Relaxed structures from a DFT study of interstitial W in GaSb (F-43m)

They can include metastable forms and reference structures, such as a clean host or a free molecule. Learned potentials proposed many of the starting structures, and made any amorphous part.

A periodic cell (Ga27Sb27W, charge +1, net moment 1 μB), relaxed in r2SCAN+rVV10:
55
Lattice="9.157 0 -9.157 0 9.157 -9.157 9.157 9.157 0" pbc="T T T"
Ga 12.21 12.224 -18.293
Sb 10.683 10.701 -16.79
Sb 13.826 13.699 -16.769
Sb 16.8 16.824 -16.796
Ga 12.204 9.199 -15.259
Ga 12.223 15.272 -15.194
Sb 10.695 7.623 -13.751
Sb 13.77 10.77 -13.768
Sb 16.778 13.707 -13.803
Sb 7.635 10.695 -13.727
Sb 10.619 13.731 -13.678
W 13.726 13.759 -13.737
Sb 13.729 16.902 -13.733
Ga 9.133 9.11 -12.248
Ga 15.268 9.198 -12.204
Ga 18.3 12.214 -12.205
Ga 15.184 15.262 -12.232
Ga 12.123 12.228 -12.128
Ga 9.133 15.295 -12.148
Sb 10.688 4.582 -10.689
Sb 7.608 7.572 -10.72
Sb 13.756 7.622 -10.697
Sb 10.677 10.584 -10.683
Sb 4.586 10.709 -10.671
Sb 16.793 10.697 -10.679
Sb 7.632 13.721 -10.66
Sb 10.672 16.822 -10.672
Sb 13.677 13.724 -10.62
Ga 9.162 0.026 -9.154
Ga 6.119 3.039 -9.151
Ga 9.152 6.08 -9.163
Ga 6.067 9.099 -9.201
Ga 9.185 12.178 -9.184
Ga 12.25 9.111 -9.14
Ga 6.143 15.285 -9.143
Ga 12.15 15.293 -9.132
Sb 7.713 10.541 -7.713
Sb 7.624 4.583 -7.626
Sb 4.563 7.633 -7.614
Sb 10.715 7.568 -7.627
Sb 13.724 10.694 -7.638
Sb 10.659 13.719 -7.631
Ga 6.256 12.133 -6.233
Ga 6.134 0.041 -6.135
Ga 9.153 3.041 -6.119
Ga 3.054 3.063 -6.104
Ga 6.099 6.102 -6.101
Ga 9.204 9.091 -6.074
Ga 9.145 15.281 -6.138
Sb 4.577 4.581 -4.578
Sb 7.614 7.63 -4.568
Sb 10.666 10.705 -4.593
Ga 6.106 3.064 -3.052
Ga 3.056 6.103 -3.054
Ga 3.014 0.055 -3.018

A periodic cell (Ga27Sb27W, charge +1, net moment 3 μB), relaxed in r2SCAN+rVV10:
55
Lattice="9.157 0 -9.157 0 9.157 -9.157 9.157 9.157 0" pbc="T T T"
Ga 12.189 12.204 -18.272
Ga 15.277 15.281 -18.274
Sb 10.684 10.651 -16.788
Sb 16.768 16.838 -16.771
Sb 13.764 13.692 -16.728
Ga 9.209 12.209 -15.28
Ga 18.291 15.293 -15.291
Ga 12.334 15.399 -15.149
W 13.717 13.552 -13.751
Sb 16.792 13.708 -13.774
Sb 10.674 7.608 -13.731
Sb 13.732 10.65 -13.739
Sb 7.674 10.754 -13.714
Sb 10.756 13.697 -13.713
Sb 13.738 17.089 -13.728
Ga 15.102 15.299 -12.367
Ga 12.201 6.091 -12.197
Ga 9.099 9.096 -12.24
Ga 18.285 12.197 -12.184
Ga 9.21 15.281 -12.196
Ga 12.152 12.079 -12.079
Sb 10.68 4.567 -10.677
Sb 7.565 7.539 -10.745
Sb 13.736 7.609 -10.676
Sb 16.782 10.657 -10.686
Sb 13.695 13.709 -10.673
Sb 7.651 13.766 -10.671
Sb 10.696 16.84 -10.692
Sb 10.614 10.573 -10.64
Sb 4.603 10.751 -10.646
Ga 9.144 6.088 -9.172
Ga 6.072 9.096 -9.211
Ga 9.151 12.212 -9.163
Ga 15.286 12.197 -9.179
Ga 12.179 15.292 -9.173
Ga 12.238 9.117 -9.126
Sb 7.676 10.573 -7.701
Sb 13.705 10.745 -7.662
Sb 10.658 13.755 -7.651
Sb 7.641 4.567 -7.632
Sb 4.581 7.609 -7.635
Sb 10.706 7.572 -7.618
Ga 6.154 0.164 -6.153
Ga 6.234 12.079 -6.164
Ga 3.04 3.102 -6.11
Ga 6.119 6.091 -6.113
Ga 3.039 9.122 -6.114
Ga 9.198 9.115 -6.085
Sb 4.58 4.597 -4.578
Sb 7.653 7.604 -4.584
Sb 10.645 10.744 -4.605
Ga 6.12 9.122 -3.051
Ga 2.996 0.163 -2.998
Ga 6.117 3.099 -3.043
Ga 9.148 9.148 0.001

A periodic cell (Ga27Sb27W, charge +3, net moment 3 μB), relaxed in r2SCAN+rVV10:
55
Lattice="9.157 0 -9.157 0 9.157 -9.157 9.157 9.157 0" pbc="T T T"
Sb 10.655 10.653 -16.815
Sb 13.725 13.715 -16.807
Sb 16.786 16.787 -16.803
W 13.723 13.679 -13.756
Sb 10.683 7.609 -13.736
Sb 13.72 10.641 -13.746
Sb 7.616 10.69 -13.735
Sb 10.665 13.724 -13.744
Sb 16.794 13.727 -13.739
Sb 13.726 16.82 -13.75
Ga 9.139 9.141 -12.268
Ga 6.13 6.168 -12.177
Ga 12.133 12.14 -12.156
Sb 10.683 4.572 -10.703
Sb 13.718 7.606 -10.704
Sb 7.658 7.654 -10.651
Sb 10.628 10.62 -10.656
Sb 4.58 10.689 -10.704
Sb 16.794 10.653 -10.677
Sb 7.612 13.719 -10.7
Sb 13.723 13.71 -10.684
Sb 10.672 16.789 -10.686
Ga 9.142 6.035 -9.171
Ga 6.042 9.143 -9.171
Ga 12.244 9.14 -9.169
Ga 9.143 12.237 -9.168
Ga 15.291 12.16 -9.157
Ga 12.167 15.282 -9.161
Ga 9.148 18.281 -9.169
Sb 10.626 7.65 -7.691
Sb 7.653 10.623 -7.683
Sb 7.612 4.572 -7.63
Sb 4.576 7.604 -7.634
Sb 13.709 10.688 -7.64
Sb 10.677 13.718 -7.64
Ga 12.159 6.177 -6.158
Ga 3.002 9.128 -6.159
Ga 15.29 9.175 -6.155
Ga 6.171 12.149 -6.166
Ga 9.161 15.288 -6.15
Ga 9.145 3.008 -6.148
Ga 6.087 6.08 -6.106
Ga 9.148 9.141 -6.074
Ga 12.206 12.213 -6.109
Sb 4.567 4.572 -4.59
Sb 7.611 7.607 -4.601
Sb 10.673 10.69 -4.607
Ga 6.087 3.058 -3.073
Ga 3.052 6.081 -3.07
Ga 9.136 6.134 -3.022
Ga 6.138 9.13 -3.021
Ga 12.161 9.173 -3.031
Ga 9.156 12.16 -3.023
Ga 3.006 3.001 -0.018
Ga 6.13 6.129 -0.016

A periodic cell (Ga27Sb27W, charge +2, net moment 2 μB), relaxed in r2SCAN+rVV10 with forces of up to 0.19 eV/Å left:
55
Lattice="9.157 0 -9.157 0 9.157 -9.157 9.157 9.157 0" pbc="T T T"
Ga 12.117 12.151 -18.275
Ga 18.2 18.259 -18.24
Sb 10.593 10.637 -16.749
Sb 13.631 13.664 -16.738
Sb 16.685 16.748 -16.716
Ga 12.12 9.125 -15.237
Ga 9.035 12.116 -15.218
Ga 12.146 15.208 -15.188
Ga 18.19 15.258 -15.158
Ga 15.168 18.273 -15.198
Sb 13.807 10.576 -13.827
Sb 10.641 7.582 -13.702
Sb 7.529 10.629 -13.671
Sb 10.587 13.652 -13.693
Sb 16.712 13.682 -13.661
Sb 13.653 16.739 -13.69
Ga 12.303 12.03 -12.319
Ga 12.127 6.056 -12.153
Ga 9.053 9.059 -12.206
Ga 15.167 15.227 -12.176
Ga 12.153 18.272 -12.18
Ga 15.21 9.123 -12.14
Ga 18.243 12.162 -12.147
Sb 13.674 7.577 -10.662
Sb 10.729 10.531 -10.744
Ga 10.695 13.694 -10.749
Sb 10.614 4.528 -10.64
Sb 7.566 7.552 -10.64
Sb 4.491 10.648 -10.64
Sb 16.715 10.648 -10.625
Sb 13.66 13.671 -10.626
Sb 7.511 13.753 -10.638
Sb 10.597 16.764 -10.631
Ga 6.078 9.149 -9.172
W 9.213 12.193 -9.244
Ga 9.087 6.032 -9.119
Ga 12.178 9.051 -9.065
Ga 15.178 12.128 -9.072
Ga 15.124 6.095 -9.045
Ga 3.066 6.188 -8.995
Sb 7.655 10.66 -7.676
Sb 7.554 4.533 -7.588
Sb 10.611 7.54 -7.587
Sb 4.599 7.69 -7.557
Sb 13.643 10.633 -7.558
Sb 10.612 13.748 -7.546
Ga 6.052 6.062 -6.073
Ga 9.155 9.146 -6.096
Ga 6.118 12.204 -6.136
Ga 12.155 12.175 -6.021
Sb 7.529 7.696 -4.623
Sb 4.513 4.59 -4.539
Sb 10.615 10.655 -4.514
Ga 8.962 6.184 -3.096
Ga 5.994 3.015 -3.024

A periodic cell (Ga27Sb27W, charge +1, net moment 1 μB), relaxed in r2SCAN+rVV10 with forces of up to 0.21 eV/Å left:
55
Lattice="9.157 0 -9.157 0 9.157 -9.157 9.157 9.157 0" pbc="T T T"
Sb 10.662 10.704 -16.822
Sb 13.717 13.754 -16.8
Sb 16.78 16.785 -16.802
Ga 15.258 12.256 -15.28
Ga 15.232 18.254 -15.261
Ga 9.164 12.097 -15.162
Sb 10.74 7.646 -13.875
Sb 13.742 10.735 -13.77
Sb 10.646 13.772 -13.776
Sb 7.596 10.58 -13.668
Sb 16.779 13.749 -13.736
Sb 13.706 16.759 -13.73
Ga 9.283 9.177 -12.254
Ga 12.252 12.303 -12.277
Ga 9.165 3.106 -12.202
Ga 6.16 6.144 -12.19
Ga 6.098 12.165 -12.153
Sb 13.847 7.65 -10.757
W 10.696 7.662 -10.72
Sb 4.553 10.659 -10.663
Sb 16.794 10.7 -10.688
Sb 10.694 10.822 -10.72
Sb 7.618 13.748 -10.702
Sb 13.752 13.775 -10.677
Sb 10.669 16.793 -10.692
Sb 10.529 4.709 -10.542
Sb 7.755 7.523 -10.532
Ga 12.218 9.174 -9.307
Ga 12.19 3.106 -9.18
Ga 6.16 9.156 -9.159
Ga 15.135 12.095 -9.196
Ga 6.101 15.241 -9.15
Ga 12.198 15.276 -9.163
Ga 9.119 12.244 -9.145
Ga 8.82 5.81 -8.847
Sb 10.508 7.515 -7.774
Sb 4.612 7.618 -7.654
Sb 13.638 10.581 -7.627
Sb 7.61 10.723 -7.634
Sb 10.679 13.745 -7.643
Sb 7.354 4.291 -7.385
Ga 12.165 6.139 -6.177
Ga 3.125 9.228 -6.186
Ga 9.138 9.156 -6.181
Ga 12.133 12.165 -6.117
Ga 9.127 15.238 -6.124
Ga 5.971 6.074 -5.992
Sb 7.629 7.616 -4.638
Sb 10.638 10.659 -4.574
Sb 4.482 4.484 -4.504
Ga 6.158 9.224 -3.153
Ga 9.139 6.122 -3.064
Ga 3.087 6.18 -3.105
Ga 12.199 9.153 -3.062
Ga 9.142 9.149 -0.009

A periodic cell (Ga27Sb27W, net moment 2 μB), relaxed in r2SCAN+rVV10 with forces of up to 0.21 eV/Å left:
55
Lattice="9.157 0 -9.157 0 9.157 -9.157 9.157 9.157 0" pbc="T T T"
Sb 16.759 16.893 -16.758
Sb 10.693 10.778 -16.728
Sb 13.724 13.778 -16.728
Ga 9.068 6.174 -15.229
Ga 9.144 12.25 -15.178
Ga 12.178 15.252 -15.156
Sb 13.957 10.441 -13.972
Sb 10.68 7.643 -13.747
Sb 7.626 10.68 -13.704
Sb 16.709 13.771 -13.727
Sb 13.683 16.843 -13.692
Sb 10.786 13.612 -13.58
Ga 12.478 11.935 -12.475
Ga 9.126 3.123 -12.21
Ga 9.181 9.174 -12.195
Ga 15.139 15.25 -12.186
Ga 9.241 15.344 -11.991
Sb 10.832 10.738 -10.828
Sb 13.575 13.613 -10.785
Sb 10.675 4.619 -10.681
Sb 7.613 7.61 -10.725
Sb 13.748 7.64 -10.695
Sb 4.593 10.765 -10.658
Sb 16.715 10.777 -10.706
W 10.653 13.55 -10.673
Sb 7.556 13.815 -10.653
Sb 10.632 17.114 -10.633
Ga 6.08 9.127 -9.22
Ga 12.203 9.171 -9.191
Ga 15.172 12.248 -9.154
Ga 11.958 15.319 -9.25
Ga 9.062 0.216 -9.078
Ga 12.207 3.122 -9.135
Ga 9.139 6.128 -9.149
Ga 15.238 6.178 -9.079
Ga 9.093 12.261 -9.103
Sb 4.546 7.528 -7.761
Sb 7.676 10.613 -7.696
Sb 7.628 4.571 -7.636
Sb 10.721 7.613 -7.632
Sb 13.696 10.686 -7.632
Sb 10.63 13.801 -7.549
Ga 3.037 9.066 -6.223
Ga 6.195 12.203 -6.208
Ga 6.051 0.04 -6.062
Ga 3.044 3.082 -6.122
Ga 6.106 6.111 -6.121
Ga 9.217 9.132 -6.102
Sb 4.58 4.583 -4.584
Sb 7.747 7.539 -4.577
Sb 10.645 10.763 -4.596
Ga 3.061 0.163 -3.07
Ga 6.125 3.082 -3.053
Ga 3.059 6.116 -3.065
Ga 6.217 9.066 -3.055

A periodic cell (Ga27Sb27W, charge -1, net moment 1 μB), relaxed in r2SCAN+rVV10 with forces of up to 0.30 eV/Å left:
55
Lattice="9.157 0 -9.157 0 9.157 -9.157 9.157 9.157 0" pbc="T T T"
Sb 10.684 10.764 -16.731
Sb 13.682 13.787 -16.714
Sb 16.724 16.914 -16.723
Ga 9.043 6.238 -15.152
Ga 9.206 12.302 -15.127
Ga 12.144 15.255 -15.113
Sb 14.213 10.24 -14.211
Sb 10.673 7.717 -13.695
Sb 7.631 10.739 -13.687
Sb 16.71 13.784 -13.684
Sb 13.705 16.867 -13.715
Sb 10.964 13.501 -13.471
Ga 12.724 11.655 -12.732
Ga 9.132 3.11 -12.194
Ga 12.202 6.143 -12.206
Ga 15.108 15.258 -12.158
Ga 9.206 9.291 -12.116
Ga 9.143 15.241 -12.075
Sb 13.478 13.504 -10.96
Sb 10.937 10.976 -10.938
Sb 10.661 4.638 -10.662
Sb 7.617 7.637 -10.72
Sb 13.686 7.725 -10.68
Sb 4.55 10.729 -10.669
Sb 16.726 10.767 -10.685
W 10.61 13.732 -10.648
Sb 10.595 16.936 -10.625
Sb 7.484 13.838 -10.545
Ga 6.073 9.132 -9.214
Ga 12.104 9.289 -9.21
Ga 15.121 12.296 -9.201
Ga 12.035 15.232 -9.178
Ga 9.076 0.137 -9.08
Ga 12.197 3.107 -9.135
Ga 9.116 6.149 -9.119
Ga 9.128 12.273 -9.142
Ga 15.143 6.252 -9.044
Sb 4.551 7.486 -7.779
Sb 7.719 10.629 -7.74
Sb 7.627 4.551 -7.632
Sb 10.713 7.639 -7.618
Sb 13.68 10.731 -7.635
Sb 10.543 13.825 -7.492
Ga 3.025 9.029 -6.263
Ga 6.268 12.266 -6.272
Ga 6.054 0.12 -6.054
Ga 6.094 6.072 -6.12
Ga 9.198 9.137 -6.091
Ga 12.166 12.246 -6.112
Sb 4.553 4.592 -4.563
Sb 7.75 7.494 -4.583
Sb 10.649 10.731 -4.562
Ga 3.017 0.045 -3.035
Ga 6.109 3.098 -3.014
Ga 6.265 9.026 -3.025

A periodic cell (Ga64Sb64W, charge +2, net moment 2 μB), relaxed in r2SCAN+rVV10:
129
Lattice="-12.2093 0 12.2093 0 12.2093 12.2093 -12.2093 12.2093 0" pbc="T T T"
Ga -0.016 0.025 0.018
Ga -3.034 3.042 0.018
Ga -3.035 0.025 3.037
Ga -0.014 3.044 3.038
Ga -6.097 3.072 3.044
Ga -9.155 6.118 3.06
Ga -3.054 6.102 3.057
Ga -12.209 9.172 3.054
Ga -6.108 9.161 3.059
Ga -9.167 12.214 3.059
Sb -4.58 4.586 4.58
Sb -7.63 7.638 4.582
Sb -10.682 10.685 4.582
Sb -13.733 13.743 4.582
Ga -6.052 0.063 6.055
Ga -9.152 3.079 6.108
Ga -3.041 3.074 6.097
Ga -12.202 6.117 6.108
Ga -6.103 6.114 6.103
Ga -15.254 9.198 6.079
Ga -9.155 9.164 6.106
Ga -3.059 9.162 6.109
Ga -12.205 12.216 6.098
Ga -6.106 12.209 6.107
Sb -7.63 4.598 7.632
Sb -10.678 7.638 7.631
Sb -4.583 7.638 7.63
Sb -13.73 10.69 7.635
Sb -7.63 10.686 7.631
Sb -10.675 13.739 7.631
Sb -16.776 13.768 7.636
Sb -13.735 16.808 7.637
Ga -18.34 9.221 9.132
Ga -15.27 12.213 9.142
Ga -12.234 15.24 9.134
Ga -9.209 0.063 9.21
Ga -12.216 3.072 9.167
Ga -6.107 3.078 9.153
Ga -15.253 6.082 9.191
Ga -9.159 6.115 9.159
Ga -3.06 6.12 9.157
Ga -12.202 9.162 9.154
Ga -6.106 9.164 9.156
Ga -9.154 12.208 9.156
Ga -3.056 12.215 9.168
Ga -9.225 18.273 9.249
Sb -10.682 4.588 10.682
Sb -13.729 7.639 10.681
Sb -7.63 7.638 10.679
Sb -16.79 10.679 10.683
Sb -10.683 10.689 10.684
Sb -4.581 10.686 10.682
Sb -13.748 13.729 10.688
Sb -7.629 13.739 10.675
Sb -19.833 13.767 10.693
Sb -10.733 16.732 10.728
Sb -16.786 16.799 10.685
Sb -13.736 19.848 10.678
Ga -9.166 3.073 12.217
Ga -18.278 6.082 12.216
Ga -12.206 6.104 12.21
Ga -6.106 6.119 12.204
Ga -15.258 9.146 12.212
Ga -21.392 9.198 12.215
Ga -9.152 9.162 12.203
Ga -3.053 9.174 12.21
Ga -18.329 12.214 12.205
Ga -12.207 12.212 12.207
Ga -6.096 12.215 12.208
Ga -9.133 15.245 12.23
Ga -15.266 15.271 12.207
Ga -12.22 18.341 12.221
Sb -13.734 4.587 13.737
Sb -16.788 7.639 13.741
Sb -10.675 7.637 13.732
Sb -19.837 10.69 13.741
Sb -13.738 10.691 13.732
Sb -7.632 10.684 13.734
Sb -22.887 13.743 13.738
Sb -16.784 13.731 13.726
Sb -10.688 13.732 13.745
Sb -4.581 13.743 13.735
Sb -19.837 16.807 13.736
Sb -13.735 16.789 13.734
Sb -7.634 16.805 13.736
Sb -16.794 19.848 13.736
Sb -10.679 19.847 13.739
Sb -13.734 22.898 13.737
Ga -12.221 9.14 15.247
Ga -18.34 15.242 15.238
Ga -15.248 18.34 15.249
Ga -9.182 6.088 15.267
Ga -6.086 9.189 15.274
Ga -15.265 12.211 15.264
Ga -9.137 12.218 15.263
Ga -12.206 15.273 15.265
Sb -16.743 16.733 16.738
Sb -13.739 7.638 16.792
Sb -16.787 10.688 16.788
Sb -10.703 10.691 16.768
Sb -19.841 13.738 16.796
Sb -13.726 13.732 16.782
Sb -7.635 13.767 16.779
Sb -22.909 16.777 16.772
Sb -10.684 16.798 16.786
Sb -19.83 19.826 16.808
Sb -13.731 19.845 16.792
Sb -16.77 22.923 16.772
Ga -12.208 6.088 18.288
Ga -9.145 9.267 18.329
Ga -12.209 12.218 18.332
Ga -15.24 15.244 18.337
Ga -21.385 15.279 18.297
Ga -18.215 18.273 18.254
Sb -13.738 10.687 19.839
Sb -16.796 13.74 19.842
Sb -10.691 13.767 19.835
Sb -19.845 16.839 19.836
Sb -13.734 16.802 19.837
Sb -22.881 19.827 19.848
Sb -16.763 19.827 19.825
W -19.847 19.865 19.836
Sb -19.843 23.037 19.837
Ga -12.203 9.191 21.386
Ga -18.298 15.285 21.383
Sb -13.735 13.742 22.889
Sb -16.767 16.774 22.911
Sb -19.86 19.822 22.915
Sb -22.909 22.923 22.911

A periodic cell (Ga64Sb64W), relaxed in r2SCAN+rVV10:
129
Lattice="-12.2093 0 12.2093 0 12.2093 12.2093 -12.2093 12.2093 0" pbc="T T T"
Ga -12.202 15.25 3.046
Sb -7.605 7.577 4.533
Sb -4.551 4.546 4.553
Sb -10.668 10.665 4.571
Sb -13.716 13.713 4.572
Ga -6.079 6.063 6.079
Ga -9.128 9.11 6.055
Ga -15.246 9.171 6.133
Ga -12.191 12.19 6.105
Ga -15.242 15.238 6.102
Ga -9.172 15.243 6.138
Sb -10.646 7.488 7.5
Sb -7.499 10.625 7.5
Sb -7.601 4.525 7.602
Sb -4.535 7.575 7.607
Sb -16.735 13.683 7.632
Sb -13.682 16.724 7.635
Sb -13.715 10.691 7.658
Sb -10.691 13.709 7.662
Ga -12.193 8.995 9.001
Ga -8.997 12.177 8.999
Ga -9.128 6.049 9.128
Ga -6.055 9.109 9.129
Ga -18.294 15.192 9.129
Ga -15.196 18.274 9.136
Ga -15.248 6.129 9.174
Ga -18.314 9.168 9.167
Ga -3.05 12.202 9.151
Ga -6.137 15.243 9.174
Ga -12.21 21.359 9.159
Ga -15.195 12.231 9.257
Ga -12.227 15.189 9.264
Sb -10.28 10.272 10.282
Sb -7.5 7.488 10.646
Sb -16.697 16.681 10.634
Sb -10.672 4.56 10.673
Sb -13.716 7.652 10.697
Sb -16.78 10.682 10.69
Sb -4.571 10.665 10.669
Sb -19.835 13.718 10.686
Sb -7.66 13.708 10.693
Sb -10.678 16.785 10.679
Sb -13.729 19.832 10.687
Sb -13.516 13.508 10.898
Ga -11.745 11.742 11.747
Ga -12.193 6.097 12.195
Ga -9.001 8.994 12.195
Ga -15.195 9.25 12.238
Ga -18.304 12.195 12.209
Ga -6.103 12.19 12.193
Ga -9.263 15.189 12.229
Ga -3.044 15.249 12.204
Ga -21.358 15.25 12.208
Ga -18.205 18.192 12.2
Ga -12.201 18.299 12.202
Ga -15.262 21.355 12.209
Ga -9.158 21.36 12.21
Ga -12.204 24.409 12.204
Ga -15.288 15.261 12.313
Sb -13.509 10.894 13.511
Sb -10.895 13.506 13.519
Sb -13.719 4.566 13.72
Sb -16.737 7.623 13.688
Sb -10.696 7.652 13.719
Sb -19.838 10.675 13.733
Sb -7.657 10.691 13.717
Sb -22.886 13.725 13.73
Sb -4.569 13.713 13.719
Sb -7.633 16.725 13.684
Sb -19.853 16.802 13.73
Sb -16.811 19.843 13.726
Sb -10.686 19.833 13.73
Sb -13.729 22.881 13.728
Sb -16.912 13.778 13.809
W -13.816 13.798 13.815
Sb -13.789 16.896 13.79
Ga -15.243 6.096 15.245
Ga -18.3 9.11 15.204
Ga -6.132 9.17 15.247
Ga -12.239 9.251 15.197
Ga -9.254 12.23 15.198
Ga -6.1 15.237 15.243
Ga -9.136 18.275 15.196
Ga -9.173 6.13 15.25
Ga -21.359 12.204 15.26
Ga -15.282 12.282 15.284
Ga -18.385 15.328 15.337
Ga -12.311 15.26 15.287
Ga -15.323 18.377 15.325
Ga -12.209 21.357 15.261
Ga -15.251 24.408 15.254
Sb -13.687 7.624 16.741
Sb -16.698 10.61 16.699
Sb -7.629 13.682 16.737
Sb -10.634 16.68 16.697
Sb -10.69 10.683 16.783
Sb -19.85 13.718 16.814
Sb -22.868 16.766 16.774
Sb -16.823 16.827 16.827
Sb -13.725 19.845 16.811
Sb -19.854 19.854 16.786
Sb -16.771 22.866 16.771
Sb -13.806 13.778 16.914
Ga -18.204 12.182 18.206
Ga -12.2 18.193 18.205
Ga -15.205 9.109 18.303
Ga -9.167 9.168 18.315
Ga -12.208 12.195 18.307
Ga -9.128 15.191 18.294
Ga -24.389 18.29 18.302
Ga -18.341 18.351 18.344
Ga -18.296 24.388 18.299
Ga -15.334 15.327 18.389
Sb -13.732 10.674 19.839
Sb -10.684 13.719 19.837
Sb -19.847 16.785 19.848
Sb -22.892 19.839 19.837
Sb -19.839 22.891 19.839
Sb -16.812 13.718 19.852
Sb -13.727 16.802 19.855
Sb -16.784 19.854 19.856
Ga -12.207 15.25 21.359
Ga -21.365 18.32 21.368
Ga -21.366 24.413 21.368
Sb -13.73 13.725 22.886
Sb -16.772 16.765 22.869
Sb -19.835 19.839 22.893
Sb -22.889 22.883 22.89
Ga -18.299 18.291 24.391

A periodic cell (Ga64Sb64W, charge +1, net moment 1 μB), relaxed in r2SCAN+rVV10:
129
Lattice="-12.2093 0 12.2093 0 12.2093 12.2093 -12.2093 12.2093 0" pbc="T T T"
Ga -0.022 0.027 0.021
Ga -3.048 3.054 0.009
Ga -6.084 6.088 0.016
Ga -9.205 9.196 0.026
Ga -3.037 0.028 3.039
Ga -0.01 3.054 3.047
Ga -6.105 3.063 3.052
Ga -9.159 6.111 3.059
Ga -3.058 6.103 3.057
Ga -12.219 9.16 3.06
Ga -6.113 9.157 3.06
Ga -9.168 12.218 3.068
Sb -4.581 4.581 4.579
Sb -7.634 7.632 4.585
Sb -10.688 10.681 4.581
Sb -13.734 13.747 4.584
Ga -6.07 0.038 6.068
Ga -9.159 3.063 6.111
Ga -3.054 3.064 6.105
Ga -12.208 6.108 6.108
Ga -6.106 6.106 6.105
Ga -0.017 6.087 6.082
Ga -9.16 9.159 6.107
Ga -3.061 9.158 6.112
Ga -12.208 12.213 6.1
Ga -6.109 12.21 6.109
Sb -7.633 4.587 7.632
Sb -10.682 7.632 7.631
Sb -4.585 7.632 7.633
Sb -13.735 10.678 7.627
Sb -7.632 10.682 7.632
Sb -10.675 13.739 7.629
Sb -16.787 13.751 7.635
Sb -13.741 16.792 7.636
Ga -15.272 12.2 9.139
Ga -12.227 15.243 9.143
Ga -9.199 0.037 9.197
Ga -12.221 3.068 9.163
Ga -6.112 3.063 9.158
Ga -9.161 6.108 9.16
Ga -3.06 6.111 9.158
Ga -12.206 9.158 9.155
Ga -6.107 9.159 9.16
Ga -0.026 9.197 9.203
Ga -9.156 12.208 9.156
Ga -3.068 12.218 9.167
Ga -9.222 18.361 9.219
Sb -10.686 4.582 10.685
Sb -13.733 7.631 10.676
Sb -7.632 7.632 10.681
Sb -16.789 10.65 10.665
Sb -10.684 10.686 10.684
Sb -4.582 10.682 10.687
Sb -13.749 13.721 10.682
Sb -7.628 13.738 10.674
Sb -19.842 13.751 10.694
Sb -10.686 16.747 10.685
Sb -16.788 16.789 10.685
Sb -13.744 19.837 10.693
Ga -9.164 3.068 12.22
Ga -12.211 6.103 12.211
Ga -6.107 6.108 12.208
Ga -15.257 9.137 12.214
Ga -9.155 9.158 12.206
Ga -3.06 9.161 12.217
Ga -18.331 12.183 12.187
Ga -12.211 12.207 12.21
Ga -6.1 12.213 12.208
Ga -9.142 15.243 12.224
Ga -15.27 15.254 12.206
Ga -12.202 18.312 12.201
Sb -13.739 4.584 13.738
Sb -16.791 7.634 13.746
Sb -10.676 7.631 13.734
Sb -19.847 10.689 13.748
Sb -13.737 10.681 13.735
Sb -7.628 10.679 13.735
Sb -22.892 13.743 13.742
Sb -16.791 13.704 13.713
Sb -10.683 13.723 13.745
Sb -4.583 13.744 13.734
Sb -19.843 16.804 13.745
Sb -13.724 16.772 13.723
Sb -7.636 16.792 13.74
Sb -16.795 19.841 13.74
Sb -10.696 19.836 13.744
Sb -13.739 22.894 13.739
Ga -18.34 15.22 15.227
Ga -15.239 18.321 15.239
Ga -12.215 9.137 15.256
Ga -15.265 12.202 15.263
Ga -9.141 12.203 15.268
Ga -12.206 15.255 15.268
Ga -21.378 18.318 15.286
Ga -18.293 21.389 15.277
Sb -16.711 16.684 16.711
Sb -13.747 7.634 16.79
Sb -16.792 10.683 16.791
Sb -10.665 10.65 16.785
Sb -19.851 13.745 16.809
Sb -13.713 13.704 16.787
Sb -7.636 13.752 16.785
Sb -22.906 16.789 16.781
Sb -10.686 16.789 16.788
Sb -19.78 19.804 16.814
Sb -13.741 19.84 16.795
Sb -16.771 22.924 16.771
Ga -18.193 18.226 18.194
Ga -12.188 12.183 18.327
Ga -15.226 15.219 18.337
Ga -21.379 15.303 18.318
Ga -15.278 21.389 18.294
Ga -21.377 21.391 18.371
Sb -13.748 10.69 19.845
Sb -16.808 13.746 19.849
Sb -10.696 13.751 19.84
Sb -13.746 16.804 19.843
Sb -19.815 16.871 19.814
Sb -16.815 19.805 19.782
W -19.844 19.871 19.84
Sb -19.842 23.001 19.841
Sb -22.969 19.835 19.872
Ga -18.318 15.303 21.377
Ga -15.286 18.318 21.378
Ga -18.374 21.389 21.376
Sb -13.743 13.744 22.891
Sb -16.782 16.789 22.905
Sb -22.917 22.923 22.917
Sb -19.875 19.833 22.967
